Relaxed structures: Fe

Films of Fe with (110) faces were cut to different thicknesses. Each has the bulk's composition, and bare surfaces. The in-plane lattice was held at the bulk's, and all atoms relaxed.

The (110) surface of Fe (Fm-3m), 4.9 Å film, spin-polarized, relaxed in PBE (VASP):
4
Lattice="2.4602 0 0 0 3.4793 0 0 0 16.7098" pbc="T T F"
Fe 1.23 1.74 6.348
Fe 0 0 7.637
Fe 1.23 1.74 9.072
Fe 0 0 10.362

The (110) surface of Fe (Fm-3m), 7.4 Å film, spin-polarized, relaxed in PBE (VASP):
6
Lattice="2.4602 0 0 0 3.4793 0 0 0 19.183" pbc="T T F"
Fe 1.23 1.74 6.464
Fe 0 0 7.705
Fe 1.23 1.74 9.003
Fe 0 0 10.18
Fe 1.23 1.74 11.478
Fe 0 0 12.719

The (110) surface of Fe (Fm-3m), 9.9 Å film, spin-polarized, relaxed in PBE (VASP):
8
Lattice="2.4602 0 0 0 3.4793 0 0 0 21.6562" pbc="T T F"
Fe 1.23 1.74 6.235
Fe 0 0 7.55
Fe 1.23 1.74 8.95
Fe 0 0 10.174
Fe 1.23 1.74 11.482
Fe 0 0 12.706
Fe 1.23 1.74 14.106
Fe 0 0 15.422
